Relaxed structures: Ge5SiN8

Biaxial strain was applied to Ge5SiN8 in the (001) plane. Positive strain is tensile. The atoms and the rest of the lattice relaxed, so that the only stress is the imposed one.

Ge5SiN8 (I-4), -2.4% biaxial strain in the (001) plane, relaxed in PBEsol (VASP):
{"group": "I-4", "cell": {"a": 6.607, "c": 6.9}, "sites": [["Ge", "2c", 0, 0.5, 0.25], ["Ge", "8g", 0.1253, 0.7504, 0.8726], ["N", "8g", 0.0202, 0.2753, 0.0968], ["N", "8g", 0.0213, 0.2157, 0.6461], ["Si", "2b", 0, 0, 0.5]]}

Ge5SiN8 (I-4), -1.2% biaxial strain in the (001) plane, relaxed in PBEsol (VASP):
{"group": "I-4", "cell": {"a": 6.688, "c": 6.805}, "sites": [["Ge", "2c", 0, 0.5, 0.25], ["Ge", "8g", 0.1276, 0.7503, 0.8726], ["N", "8g", 0.0228, 0.2769, 0.096], ["N", "8g", 0.0235, 0.2144, 0.6465], ["Si", "2b", 0, 0, 0.5]]}

Ge5SiN8 (I-4), +1.2% biaxial strain in the (001) plane, relaxed in PBEsol (VASP):
{"group": "I-4", "cell": {"a": 6.851, "c": 6.622}, "sites": [["Ge", "2c", 0, 0.5, 0.25], ["Ge", "8g", 0.1312, 0.7503, 0.8724], ["N", "8g", 0.027, 0.2792, 0.0951], ["N", "8g", 0.0271, 0.2126, 0.6465], ["Si", "2b", 0, 0, 0.5]]}

Ge5SiN8 (I-4), +2.4% biaxial strain in the (001) plane, relaxed in PBEsol (VASP):
{"group": "I-4", "cell": {"a": 6.932, "c": 6.536}, "sites": [["Ge", "2c", 0, 0.5, 0.25], ["Ge", "8g", 0.1326, 0.7503, 0.8723], ["N", "8g", 0.0286, 0.2119, 0.6463], ["N", "8g", 0.0287, 0.28, 0.0951], ["Si", "2b", 0, 0, 0.5]]}

Ge5SiN8 (I-4), +2.4% biaxial strain in the (001) plane, other dimensions held, relaxed in PBEsol (VASP):
{"group": "I-4", "cell": {"a": 6.932, "c": 6.712}, "sites": [["Ge", "2c", 0, 0.5, 0.25], ["Ge", "8g", 0.1308, 0.7504, 0.8726], ["N", "8g", 0.0292, 0.2102, 0.6488], ["N", "8g", 0.0294, 0.2816, 0.0928], ["Si", "2b", 0, 0, 0.5]]}
